Relaxed structures: TiSiO4

In TiSiO4, a fraction x of the Ti atoms was replaced by Zr. Every composition used one cell of 12 atoms with 2 of these sites, and the atoms and the lattice relaxed.

ZrTiSi2O8 (P1), relaxed in PBE (GPAW):
12
Lattice="2.8462 -4.9274 0.0028 2.8456 4.9271 0.0122 0.0245 0.0088 9.3551" pbc="T T T"
Si 2.831 -1.604 1.605
O 3.175 -0.068 2.065
O 1.345 -2.011 2.17
O 3.942 -2.622 2.255
Zr 2.839 1.682 2.838
O 2.893 1.587 4.798
Ti 2.882 1.614 6.606
O 4.225 -2.437 7.149
O 1.532 -2.437 7.156
O 2.878 -0.107 7.204
Si 2.88 -1.673 7.707
O 2.889 -1.724 9.336
